Relaxed structures: KCrO2

In KCrO2, one Cr atom in 8 was replaced by Sn or Pt. All runs used one cell of 32 atoms, in which the atoms and the lattice relaxed.

KCrO2 (C2/m), spin-polarized, relaxed in r2SCAN (VASP):
{"group": "C2/m", "cell": {"a": 5.258, "b": 3.06, "c": 6.226, "beta": 106.58}, "sites": [["Cr", "2d", 0, 0.5, 0.5], ["K", "2a", 0, 0, 0], ["O", "4i", 0.2233, 0, 0.6716]]}

Sn substituting for Cr in KCrO2 (C2/m), 1 in 8, spin-polarized, relaxed in r2SCAN (VASP):
{"group": "P-1", "cell": {"a": 7.619, "b": 7.626, "c": 8.201, "alpha": 67.5, "beta": 76.7, "gamma": 65.08}, "sites": [["Cr", "1h", 0.5, 0.5, 0.5], ["Cr", "2i", 0.128, 0.8702, 0.3822], ["Cr", "2i", 0.2529, 0.7469, 0.7468], ["Cr", "2i", 0.3809, 0.6173, 0.1292], ["K", "2i", 0.0605, 0.4438, 0.6839], ["K", "2i", 0.1912, 0.3081, 0.0617], ["K", "2i", 0.315, 0.1879, 0.4314], ["K", "2i", 0.4342, 0.0659, 0.808], ["O", "2i", 0.0049, 0.8253, 0.6347], ["O", "2i", 0.1216, 0.0564, 0.7217], ["O", "2i", 0.144, 0.6775, 0.0114], ["O", "2i", 0.2569, 0.5713, 0.3854], ["O", "2i", 0.2606, 0.9121, 0.1303], ["O", "2i", 0.3726, 0.7976, 0.4945], ["O", "2i", 0.3776, 0.4519, 0.7551], ["O", "2i", 0.4922, 0.6773, 0.8681], ["Sn", "1a", 0, 0, 0]]}

Sn substituting for Cr in KCrO2 (C2/m), 1 in 8, spin-polarized, relaxed in PBEsol (VASP):
{"group": "P-1", "cell": {"a": 7.551, "b": 7.562, "c": 8.165, "alpha": 67.32, "beta": 76.73, "gamma": 65.39}, "sites": [["Cr", "1h", 0.5, 0.5, 0.5], ["Cr", "2i", 0.1289, 0.8688, 0.3834], ["Cr", "2i", 0.2531, 0.7467, 0.7466], ["Cr", "2i", 0.3818, 0.6159, 0.1304], ["K", "2i", 0.0599, 0.4444, 0.6836], ["K", "2i", 0.1911, 0.3077, 0.0617], ["K", "2i", 0.3152, 0.1881, 0.4308], ["K", "2i", 0.4338, 0.0661, 0.8077], ["O", "2i", 0.0048, 0.8262, 0.6349], ["O", "2i", 0.1204, 0.0573, 0.7197], ["O", "2i", 0.1464, 0.6756, 0.0122], ["O", "2i", 0.2572, 0.5706, 0.3859], ["O", "2i", 0.2616, 0.9096, 0.1323], ["O", "2i", 0.3734, 0.797, 0.4954], ["O", "2i", 0.3765, 0.4526, 0.7545], ["O", "2i", 0.4916, 0.6774, 0.8689], ["Sn", "1a", 0, 0, 0]]}

Pt substituting for Cr in KCrO2 (C2/m), 1 in 8, spin-polarized, relaxed in r2SCAN (VASP):
{"group": "P-1", "cell": {"a": 7.572, "b": 7.626, "c": 8.108, "alpha": 67.14, "beta": 77.09, "gamma": 65.52}, "sites": [["Cr", "1h", 0.5, 0.5, 0.5], ["Cr", "2i", 0.1271, 0.8712, 0.3801], ["Cr", "2i", 0.2527, 0.7416, 0.7508], ["Cr", "2i", 0.3783, 0.6154, 0.127], ["K", "2i", 0.0593, 0.4349, 0.6919], ["K", "2i", 0.1874, 0.2978, 0.0624], ["K", "2i", 0.3126, 0.1886, 0.4363], ["K", "2i", 0.4346, 0.0616, 0.8123], ["O", "2i", 0.0029, 0.8252, 0.6325], ["O", "2i", 0.1227, 0.0434, 0.7373], ["O", "2i", 0.1515, 0.6587, 0.009], ["O", "2i", 0.2507, 0.9126, 0.1222], ["O", "2i", 0.2537, 0.5721, 0.3861], ["O", "2i", 0.3716, 0.7992, 0.4916], ["O", "2i", 0.3807, 0.4473, 0.7557], ["O", "2i", 0.4936, 0.6778, 0.8663], ["Pt", "1a", 0, 0, 0]]}

Pt substituting for Cr in KCrO2 (C2/m), 1 in 8, spin-polarized, relaxed in PBEsol (VASP):
{"group": "P-1", "cell": {"a": 7.495, "b": 7.537, "c": 8.13, "alpha": 66.71, "beta": 77.21, "gamma": 65.5}, "sites": [["Cr", "1h", 0.5, 0.5, 0.5], ["Cr", "2i", 0.1254, 0.8707, 0.3824], ["Cr", "2i", 0.2537, 0.7455, 0.7464], ["Cr", "2i", 0.3798, 0.6167, 0.1279], ["K", "2i", 0.0597, 0.4324, 0.6907], ["K", "2i", 0.1852, 0.3038, 0.0625], ["K", "2i", 0.3152, 0.1889, 0.4316], ["K", "2i", 0.4331, 0.0614, 0.8128], ["O", "2i", 0.0044, 0.8241, 0.6334], ["O", "2i", 0.1276, 0.0468, 0.7223], ["O", "2i", 0.1474, 0.6771, 0.0038], ["O", "2i", 0.247, 0.9154, 0.1242], ["O", "2i", 0.2544, 0.5718, 0.3853], ["O", "2i", 0.3736, 0.7983, 0.491], ["O", "2i", 0.3796, 0.4476, 0.7556], ["O", "2i", 0.495, 0.6762, 0.8687], ["Pt", "1a", 0, 0, 0]]}
